Relaxed structures: Ge

In pure Ge, a fraction x of the Ge atoms was replaced by Sn. Every composition used one cell of 8 atoms, and the atoms and the lattice relaxed.

Sn3Ge5 (P-43m), relaxed in PBEsol (VASP):
{"group": "P-43m", "cell": {"a": 6.007}, "sites": [["Ge", "1b", 0.5, 0.5, 0.5], ["Ge", "4e", 0.2592, 0.2592, 0.7408], ["Sn", "3d", 0, 0, 0.5]]}

Sn7Ge (P-43m), relaxed in PBEsol (VASP):
{"group": "P-43m", "cell": {"a": 6.433}, "sites": [["Ge", "1b", 0.5, 0.5, 0.5], ["Sn", "3d", 0, 0, 0.5], ["Sn", "4e", 0.2584, 0.2584, 0.7416]]}
